Computed properties of Ti2Pt3Zn2 (R-3m)

The starting structure is a calculated one from the Alexandria database (agm005557789).

How was it computed?
The geometry is from r2SCAN (our DFT code, 500 eV cutoff) under symmetry constraints. Single-point runs followed with the hybrid HSE06 (our DFT code). Values from PBEsol (our DFT code) and the machine-learned potential SevenNet-0 follow a separate relaxation.

Computing times, on virtual CPUs of a shared AMD EPYC server
Method | k-points | One run
r2SCAN (our DFT code) | 10×10×10 | 66 s on 1 CPU
r2SCAN (VASP) | 10×10×10 | not given
PBEsol (our DFT code) | 10×10×10 | 47 s on 1 CPU
r2SCAN+SOC (our DFT code) | 10×10×10 | 96 s on 2 CPUs
HSE06 (our DFT code) | 10×10×10 | 33 s on 16 CPUs
SevenNet-0 | n/a | under 1 s on 1 CPU
PBEsol+DMFT (w2dynamics) | 10×10×10 | not given
One run is the wall time to compute the 7-atom cell from scratch, at fixed geometry with those k-points, plus any analysis of its bands, orbitals and charges, which differs between methods. DMFT's k-points and times are for primitive cells, which can have fewer atoms, and one run covers its bands and all the iterations of its loop.

HSE06 tends to make a metal's bands too wide and its moments too large, so a GGA is often nearer to measurement. The density of states is a broadened average over interpolated bands, and can be 20% or more from the value at the Fermi level itself.

What does the calculation predict?
Property | r2SCAN | HSE06 | PBEsol | SevenNet-0
Formation energy (eV/atom) | −0.770 | n/a | −0.686 | −0.783
Volume per atom (Å³) | 16.10 | n/a | 15.82 | 16.49
Bulk modulus (GPa) | n/a | n/a | n/a | 122
Density of states at E_F (states/eV per atom) | 0.51 | 0.38 | 0.58 | n/a
Highest phonon at Γ (cm⁻¹) | n/a | n/a | 266 | 198

It has no band gap in r2SCAN. It has none in HSE06 either. Dynamical mean-field theory (PBEsol+DMFT in w2dynamics; U = 3.7 eV and J = 0.57 eV on Ti d) describes the paramagnet at 600 K. Such results depend on U and J. The paramagnet is a Fermi liquid. It has a mass enhancement of 1.1 and no large unscreened d moment.

What is known of its stability?
At 0 K, PBEsol finds almost no stiffness against one strain.

Where are the atoms?
The crystal is trigonal (R-3m). Its primitive cell in JSON:
{"lattice_angstrom": [[-2.2096, 3.8272, 0.0], [2.2096, 3.8272, 0.0], [-2.2096, -1.2757, -6.6636]], "species": ["Ti", "Ti", "Zn", "Zn", "Pt", "Pt", "Pt"], "fractional": [[0.3888, 0.2224, 0.8336], [0.6112, 0.7776, 0.1664], [0.1308, 0.7383, 0.6075], [0.8692, 0.2617, 0.3925], [0.0, 0.0, 0.0], [0.2579, 0.4842, 0.2264], [0.7421, 0.5158, 0.7736]]}